BaScAuTe3 (Cmcm)

The starting structure is a calculated one from the Alexandria database (agm002239153).

PBEsol: plane-wave DFT (our DFT code), gave the structure
HSE06: hybrid DFT (our DFT code), at the PBEsol geometry
PET-MAD-S 1.6: machine-learned potential, relaxed for itself
r2SCAN: meta-GGA DFT (VASP), at the PBEsol geometry

Computing times, on virtual CPUs of a shared Intel Xeon server
Method | k-points | One run
PBEsol (our DFT code) | 6×6×2 | 89 s on 2 CPUs
r2SCAN (VASP) | 6×6×2 | not given
HSEsol (VASP) | 4×4×1 | not given
HSE06 (our DFT code) | 5×5×2 | 1.8 min on 4 CPUs
PET-MAD-S 1.6 | n/a | under 1 s on 1 CPU
One run is the wall time to compute the 12-atom cell from scratch, at fixed geometry with those k-points, plus any analysis of its bands, orbitals and charges, which differs between methods. Semilocal runs correct the energies, forces and stresses of HSE06 (our DFT code) for a coarse k-mesh, and a single run's time leaves them out.

Spin-orbit coupling is left out of the properties listed below, though the crystal holds Te. The HSE06 k-mesh is coarse, which can put its gap about 0.05 eV off.

The crystal is orthorhombic, Cmcm (No. 63), with a = 4.332 Å, b = 14.597 Å, c = 11.035 Å. Its sites are Sc 4a (0, 0, 0); Te 4c (0, 0.0775, 1/4), 8f (0, 0.3639, 0.0406); Ba 4c (0, 0.2380, 3/4); Au 4c (0, 0.4616, 1/4). Sc has 6 Te at 2.97 to 2.98 Å.

Property | Method and value
Band gap (eV) | PBEsol gives 0.16, HSE06 gives 0.81, r2SCAN gives 0.45
Formation energy (eV/atom) | PBEsol gives −1.133, PET-MAD-S 1.6 gives −1.344
Volume per atom (Å³) | PBEsol gives 29.07, PET-MAD-S 1.6 gives 30.54
Bulk modulus (GPa) | PBEsol gives 44
Harmonic-mean electron mass (m_e) | HSE06 gives 0.672, r2SCAN gives 0.789
Harmonic-mean hole mass (m_e) | HSE06 gives 0.27, r2SCAN gives 0.27
Shear modulus (GPa) | PBEsol gives 20
Debye temperature from elasticity (K) | PBEsol gives 179
Highest TO phonon at Γ (cm⁻¹) | PBEsol gives 205, PET-MAD-S 1.6 gives 206

At 0 K, PBEsol finds it unstable, with imaginary vibration at the zone centre (down to 31i cm⁻¹).